Relaxed structures: MoAg

In MoAg, every Ag atom was replaced by Cu, Ru or Pt. Each began in the structure of MoAg, and the atoms and the lattice relaxed within its symmetry.

MoAg (P21/m), relaxed in r2SCAN:
{"group": "P2_1/m", "cell": {"a": 2.738, "b": 4.079, "c": 5.919, "beta": 94.85}, "sites": [["Ag", "2e", 0.2279, 0.25, 0.3794], ["Mo", "2e", 0.327, 0.25, 0.8914]]}

MoCu (P21/m), relaxed in r2SCAN:
{"group": "P2_1/m", "cell": {"a": 2.558, "b": 4.265, "c": 5.017, "beta": 96.47}, "sites": [["Cu", "2e", 0.0085, 0.25, 0.6235], ["Mo", "2e", 0.3944, 0.25, 0.139]]}

MoCu (P21/m), relaxed in PBEsol:
{"group": "P2_1/m", "cell": {"a": 2.541, "b": 4.236, "c": 5.008, "beta": 97.08}, "sites": [["Cu", "2e", 0.0164, 0.25, 0.6236], ["Mo", "2e", 0.3915, 0.25, 0.1401]]}

MoRu (P21/m), relaxed in r2SCAN:
{"group": "P2_1/m", "cell": {"a": 2.784, "b": 3.778, "c": 5.587, "beta": 90.01}, "sites": [["Mo", "2e", 0.25, 0.25, 0.858], ["Ru", "2e", 0.25, 0.25, 0.3671]]}

MoRu (started in P21/m), relaxed in PBEsol:
{"group": "Pmmn", "origin": 2, "cell": {"a": 2.755, "b": 3.787, "c": 5.534}, "sites": [["Mo", "2a", 0.25, 0.25, 0.1406], ["Ru", "2a", 0.25, 0.25, 0.6307]]}

MoPt (P21/m), relaxed in r2SCAN:
{"group": "P2_1/m", "cell": {"a": 2.714, "b": 3.981, "c": 5.684, "beta": 90.01}, "sites": [["Mo", "2e", 0.2501, 0.25, 0.8628], ["Pt", "2e", 0.2499, 0.25, 0.3674]]}

MoPt (started in P21/m), relaxed in PBEsol:
{"group": "Pmmn", "origin": 2, "cell": {"a": 2.704, "b": 3.964, "c": 5.632}, "sites": [["Mo", "2a", 0.25, 0.25, 0.1366], ["Pt", "2a", 0.25, 0.25, 0.6328]]}

MoCu (P21/m), held on the lattice of MoAg, relaxed in r2SCAN:
{"group": "P2_1/m", "cell": {"a": 2.738, "b": 4.079, "c": 5.919, "beta": 94.85}, "sites": [["Cu", "2e", 0.245, 0.25, 0.3861], ["Mo", "2e", 0.322, 0.25, 0.8824]]}

MoCu (P21/m), held on the lattice of MoAg, relaxed in PBEsol:
{"group": "P2_1/m", "cell": {"a": 2.696, "b": 4.093, "c": 5.815, "beta": 94.67}, "sites": [["Cu", "2e", 0.2468, 0.25, 0.3844], ["Mo", "2e", 0.3169, 0.25, 0.8805]]}
